BaCdAlSi2 (P3m1)

BaCdAlSi2 was derived from SrCdAlSi2 (P3m1; itself made from SrAl2Si2 by substitution) by replacing Sr by Ba.

How was it computed?
PBE: plane-wave DFT (VASP), gave the structure
MACE-MPA-0: machine-learned potential, relaxed for itself

Computing times, on virtual CPUs of a shared server
Method | k-points | One run
PBE (VASP) | 9×9×5 | 1.8 min on 1 CPU
revTPSS (VASP) | 9×9×5 | 5.3 min on 2 CPUs
MACE-MPA-0 | n/a | under 1 s on 1 CPU
One run is the wall time to compute the 5-atom cell from scratch, at fixed geometry with those k-points, plus any analysis of its bands, orbitals and charges, which differs between methods.

The density of states is a broadened average over interpolated bands, and can be 20% or more from the value at the Fermi level itself.

Where are the atoms?
data_BaCdAlSi2
_symmetry_space_group_name_H-M 'P3m1'
_symmetry_Int_Tables_number 156
_cell_length_a 4.375
_cell_length_b 4.375
_cell_length_c 7.868
_cell_angle_alpha 90
_cell_angle_beta 90
_cell_angle_gamma 120
loop_
_atom_site_label
_atom_site_fract_x
_atom_site_fract_y
_atom_site_fract_z
Al1 0.3333 0.6667 0.3794
Si1 0.3333 0.6667 0.7146
Si2 0 0 0.2791
Ba1 0.6667 0.3333 0
Cd1 0 0 0.627

What does the calculation predict?
Method | Formation energy (eV/atom) | Volume per atom (Å³) | Bulk modulus (GPa) | Density of states at E_F (states/eV per atom)
PBE | −0.118 | 26.09 | n/a | 0.47
MACE-MPA-0 | −0.147 | 26.37 | 44 | n/a

It has no band gap in PBE.

What is known of its stability?
At 0 K, MACE-MPA-0 finds no imaginary vibration in a supercell of 20 atoms.